Orthorhombic BaNa2GeSSe3 from first principles

This crystal was modelled from BaAg2GeSSe3 (P1) by replacing Ag by Na, then rearranging the S and Se atoms into a pattern of space group Cmm2.

HSE06: hybrid DFT (VASP), gave the structure
r2SCAN: meta-GGA DFT (VASP), relaxed for itself
PET-OMAD-S: machine-learned potential, relaxed for itself

Computing times, on virtual CPUs of a shared Intel Xeon server
Method | k-points | One run
HSE06 (VASP) | 2×2×2 | 5.2 min on 12 CPUs
r2SCAN (VASP) | 4×4×3 | 5.6 min on 4 CPUs
PET-OMAD-S | n/a | under 1 s on 1 CPU
One run is the wall time to compute the 16-atom cell from scratch, at fixed geometry with those k-points, plus any analysis of its bands, orbitals and charges, which differs between methods. Semilocal runs correct the energies, forces and stresses of HSE06 (VASP) for a coarse k-mesh, and a single run's time leaves them out.

The formation energy's elemental references include the S8 molecule. The HSE06 k-mesh is coarse, which can put its gap about 0.05 eV off.

Orthorhombic, Cmm2 (No. 35), with a = 10.012 Å, b = 10.838 Å, c = 8.060 Å
S 4d (0.1818, 0, 0.009)
Se 4d (0.3100, 0, 0.506), 4e (0, 0.3154, 0.833), 4e (0, 0.1846, 0.324)
Ge 2a (0, 0, 0.166), 2b (0, 1/2, 0.677)
Na 4c (1/4, 1/4, 0.000), 4c (1/4, 1/4, 0.488)
Ba 2b (0, 1/2, 0.169), 2a (0, 0, 0.682)

Band gap (eV): HSE06 gives 2.84, r2SCAN gives 2.14
Formation energy (eV/atom): HSE06 gives −1.256, r2SCAN gives −1.326, PET-OMAD-S gives −1.113
Volume per atom (Å³): HSE06 gives 27.33, r2SCAN gives 26.84, PET-OMAD-S gives 25.66
Bulk modulus (GPa): PET-OMAD-S gives 24
Harmonic-mean electron mass (m_e): r2SCAN gives 0.493
Harmonic-mean hole mass (m_e): r2SCAN gives 1.25

In HSE06 the gap is direct in this ordered cell; the valence edge is mainly Se p and S p; the conduction edge is mainly Ge s and Se p.

At 0 K, PET-OMAD-S finds no imaginary vibration at the zone centre. In HSE06 another ordering, of space group Cmc21, lies 4 meV/atom lower.